Relaxed structures: AlB5N6

A uniaxial stress strained AlB5N6 along [1-100]. Positive strain is tensile. Indices refer to the conventional cell of the ordered crystal (P-62m). On the hexagonal axes of the simpler crystal in which B and Al aren't told apart, [1-100] is of the type <11-20>. The atoms and the rest of the lattice relaxed, so that the only stress is the imposed one.

AlB5N6 (P-62m), unstable to distortion according to a learned potential, relaxed in r2SCAN+D3(BJ) (VASP):
{"group": "P-62m", "cell": {"a": 4.513, "c": 6.441}, "sites": [["Al", "1a", 0, 0, 0], ["B", "2c", "1/3", "2/3", 0], ["B", "3g", 0, 0.6662, 0.5], ["N", "3f", 0, 0.6189, 0], ["N", "3g", 0, 0.3327, 0.5]]}

AlB5N6 (P-62m), unstable to distortion according to a learned potential, relaxed in LDA (CP2K):
{"group": "P-62m", "cell": {"a": 4.493, "c": 6.365}, "sites": [["Al", "1a", 0, 0, 0], ["B", "2c", "1/3", "2/3", 0], ["B", "3g", 0, 0.6662, 0.5], ["N", "3f", 0, 0.62, 0], ["N", "3g", 0, 0.3327, 0.5]]}

AlB5N6 (P-62m), -1.5% uniaxial strain along [1-100], relaxed in r2SCAN+D3(BJ) (VASP):
{"group": "Amm2", "cell": {"a": 6.44, "b": 7.7, "c": 4.536}, "sites": [["Al", "2a", 0, 0, 0.0085], ["B", "2b", 0.5, 0, 0.3286], ["B", "4d", 0, 0.1671, 0.5061], ["B", "4e", 0.5, 0.1669, 0.8277], ["N", "2a", 0, 0, 0.3862], ["N", "2b", 0.5, 0, 0.6614], ["N", "4d", 0, 0.1902, 0.8135], ["N", "4e", 0.5, 0.1663, 0.1604]]}

AlB5N6 (P-62m), -1.5% uniaxial strain along [1-100], relaxed in rev-vdW-DF2 (Quantum ESPRESSO):
{"group": "Amm2", "cell": {"a": 6.451, "b": 7.745, "c": 4.562}, "sites": [["Al", "2a", 0, 0, 0.0084], ["B", "2b", 0.5, 0, 0.3286], ["B", "4d", 0, 0.1672, 0.506], ["B", "4e", 0.5, 0.1668, 0.8277], ["N", "2a", 0, 0, 0.3869], ["N", "2b", 0.5, 0, 0.6614], ["N", "4d", 0, 0.1907, 0.8131], ["N", "4e", 0.5, 0.1663, 0.1605]]}

AlB5N6 (P-62m), -1.5% uniaxial strain along [1-100], relaxed in LDA (CP2K):
{"group": "Amm2", "cell": {"a": 6.369, "b": 7.666, "c": 4.516}, "sites": [["Al", "2a", 0, 0, 0.0087], ["B", "2b", 0.5, 0, 0.3285], ["B", "4d", 0, 0.1672, 0.5063], ["B", "4e", 0.5, 0.1668, 0.8276], ["N", "2a", 0, 0, 0.3852], ["N", "2b", 0.5, 0, 0.6611], ["N", "4d", 0, 0.1896, 0.8143], ["N", "4e", 0.5, 0.1663, 0.1601]]}

AlB5N6 (P-62m), +1.5% uniaxial strain along [1-100], relaxed in r2SCAN+D3(BJ) (VASP):
{"group": "Amm2", "cell": {"a": 6.438, "b": 7.935, "c": 4.491}, "sites": [["Al", "2a", 0, 0, 0.0106], ["B", "2b", 0.5, 0, 0.6588], ["B", "4d", 0, 0.1663, 0.5081], ["B", "4e", 0.5, 0.167, 0.1593], ["N", "2a", 0, 0, 0.6261], ["N", "2b", 0.5, 0, 0.3247], ["N", "4d", 0, 0.1908, 0.1967], ["N", "4e", 0.5, 0.1663, 0.8257]]}

AlB5N6 (P-62m), +1.5% uniaxial strain along [1-100], relaxed in rev-vdW-DF2 (Quantum ESPRESSO):
{"group": "Amm2", "cell": {"a": 6.442, "b": 7.981, "c": 4.517}, "sites": [["Al", "2a", 0, 0, 0.0121], ["B", "2b", 0.5, 0, 0.6573], ["B", "4d", 0, 0.1662, 0.5097], ["B", "4e", 0.5, 0.167, 0.1578], ["N", "2a", 0, 0, 0.6267], ["N", "2b", 0.5, 0, 0.3232], ["N", "4d", 0, 0.1912, 0.1987], ["N", "4e", 0.5, 0.1663, 0.8242]]}

AlB5N6 (P-62m), +1.5% uniaxial strain along [1-100], relaxed in LDA (CP2K):
{"group": "Amm2", "cell": {"a": 6.355, "b": 7.899, "c": 4.471}, "sites": [["Al", "2a", 0, 0, 0.0098], ["B", "2b", 0.5, 0, 0.6597], ["B", "4d", 0, 0.1662, 0.5074], ["B", "4e", 0.5, 0.167, 0.1602], ["N", "2a", 0, 0, 0.6263], ["N", "2b", 0.5, 0, 0.3253], ["N", "4d", 0, 0.1903, 0.1954], ["N", "4e", 0.5, 0.1663, 0.8264]]}

AlB5N6 (P-62m), +3% uniaxial strain along [1-100], relaxed in r2SCAN+D3(BJ) (VASP):
{"group": "Amm2", "cell": {"a": 6.427, "b": 8.052, "c": 4.468}, "sites": [["Al", "2a", 0, 0, 0.021], ["B", "2b", 0.5, 0, 0.6517], ["B", "4d", 0, 0.1659, 0.516], ["B", "4e", 0.5, 0.1671, 0.1519], ["N", "2a", 0, 0, 0.6329], ["N", "2b", 0.5, 0, 0.317], ["N", "4d", 0, 0.191, 0.2027], ["N", "4e", 0.5, 0.1663, 0.8181]]}

AlB5N6 (P-62m), +3% uniaxial strain along [1-100], relaxed in rev-vdW-DF2 (Quantum ESPRESSO):
{"group": "Amm2", "cell": {"a": 6.422, "b": 8.098, "c": 4.494}, "sites": [["Al", "2a", 0, 0, 0.0216], ["B", "2b", 0.5, 0, 0.6511], ["B", "4d", 0, 0.1659, 0.5167], ["B", "4e", 0.5, 0.1671, 0.1513], ["N", "2a", 0, 0, 0.6326], ["N", "2b", 0.5, 0, 0.3164], ["N", "4d", 0, 0.1914, 0.2038], ["N", "4e", 0.5, 0.1663, 0.8175]]}

AlB5N6 (P-62m), +3% uniaxial strain along [1-100], relaxed in LDA (CP2K):
{"group": "Amm2", "cell": {"a": 6.34, "b": 8.016, "c": 4.449}, "sites": [["Al", "2a", 0, 0, 0.0199], ["B", "2b", 0.5, 0, 0.6529], ["B", "4d", 0, 0.1659, 0.515], ["B", "4e", 0.5, 0.1671, 0.1531], ["N", "2a", 0, 0, 0.6327], ["N", "2b", 0.5, 0, 0.3178], ["N", "4d", 0, 0.1905, 0.2012], ["N", "4e", 0.5, 0.1663, 0.8189]]}

AlB5N6 (P-62m), +3% uniaxial strain along [1-100], other dimensions held, relaxed in r2SCAN+D3(BJ) (VASP):
{"group": "Amm2", "cell": {"a": 6.441, "b": 8.052, "c": 4.513}, "sites": [["Al", "2a", 0, 0, 0.0148], ["B", "2b", 0.5, 0, 0.6559], ["B", "4d", 0, 0.1661, 0.5112], ["B", "4e", 0.5, 0.1671, 0.1564], ["N", "2a", 0, 0, 0.6288], ["N", "2b", 0.5, 0, 0.3218], ["N", "4d", 0, 0.1908, 0.1989], ["N", "4e", 0.5, 0.1663, 0.8229]]}

AlB5N6 (P-62m), +3% uniaxial strain along [1-100], other dimensions held, relaxed in rev-vdW-DF2 (Quantum ESPRESSO):
{"group": "Amm2", "cell": {"a": 6.449, "b": 8.098, "c": 4.539}, "sites": [["Al", "2a", 0, 0, 0.0148], ["B", "2b", 0.5, 0, 0.6559], ["B", "4d", 0, 0.1661, 0.5113], ["B", "4e", 0.5, 0.167, 0.1563], ["N", "2a", 0, 0, 0.6279], ["N", "2b", 0.5, 0, 0.3218], ["N", "4d", 0, 0.1913, 0.1995], ["N", "4e", 0.5, 0.1663, 0.8229]]}

AlB5N6 (P-62m), +3% uniaxial strain along [1-100], other dimensions held, relaxed in LDA (CP2K):
{"group": "Amm2", "cell": {"a": 6.365, "b": 8.016, "c": 4.493}, "sites": [["Al", "2a", 0, 0, 0.0156], ["B", "2b", 0.5, 0, 0.6553], ["B", "4d", 0, 0.1661, 0.5121], ["B", "4e", 0.5, 0.167, 0.1556], ["N", "2a", 0, 0, 0.6304], ["N", "2b", 0.5, 0, 0.3208], ["N", "4d", 0, 0.1904, 0.1993], ["N", "4e", 0.5, 0.1663, 0.8219]]}
